Relaxed structures: Ti

Films of Ti with (11-20) faces were cut to different thicknesses. Each has the bulk's composition, and bare surfaces. The in-plane lattice was held at the bulk's, and all atoms relaxed.

The (11-20) surface of Ti (P6/mmm), 4.6 Å film, relaxed in PBE (Quantum ESPRESSO):
6
Lattice="7.933 0 0 0 2.8316 0 0 0 15.2861" pbc="T T F"
Ti 1.428 1.416 6.441
Ti 6.505 1.416 6.441
Ti 3.966 0 7.033
Ti 0 0 8.254
Ti 2.539 1.416 8.845
Ti 5.394 1.416 8.845

The (11-20) surface of Ti (P6/mmm), 6.9 Å film, relaxed in PBE (Quantum ESPRESSO):
9
Lattice="7.933 0 0 0 2.8316 0 0 0 17.5722" pbc="T T F"
Ti 1.321 1.416 6.56
Ti 6.612 1.416 6.56
Ti 3.966 0 6.656
Ti 0 0 8.786
Ti 2.618 1.416 8.786
Ti 5.315 1.416 8.786
Ti 3.966 0 10.916
Ti 1.321 1.416 11.013
Ti 6.612 1.416 11.013

The (11-20) surface of Ti (P6/mmm), 9.1 Å film, relaxed in PBE (Quantum ESPRESSO):
12
Lattice="7.933 0 0 0 2.8316 0 0 0 19.8583" pbc="T T F"
Ti 1.317 1.416 6.542
Ti 6.616 1.416 6.542
Ti 3.966 0 6.705
Ti 0 0 8.661
Ti 2.651 1.416 8.759
Ti 5.282 1.416 8.759
Ti 1.315 1.416 11.099
Ti 6.618 1.416 11.099
Ti 3.966 0 11.197
Ti 0 0 13.153
Ti 2.65 1.416 13.317
Ti 5.283 1.416 13.317

The (11-20) surface of Ti (P6/mmm), 11.4 Å film, relaxed in PBE (Quantum ESPRESSO):
15
Lattice="7.933 0 0 0 2.8316 0 0 0 22.1444" pbc="T T F"
Ti 1.32 1.416 6.545
Ti 6.613 1.416 6.545
Ti 3.966 0 6.693
Ti 0 0 8.709
Ti 2.634 1.416 8.768
Ti 5.299 1.416 8.768
Ti 3.966 0 11.072
Ti 1.303 1.416 11.072
Ti 6.63 1.416 11.072
Ti 0 0 13.435
Ti 2.634 1.416 13.376
Ti 5.299 1.416 13.376
Ti 3.966 0 15.451
Ti 1.32 1.416 15.599
Ti 6.613 1.416 15.599
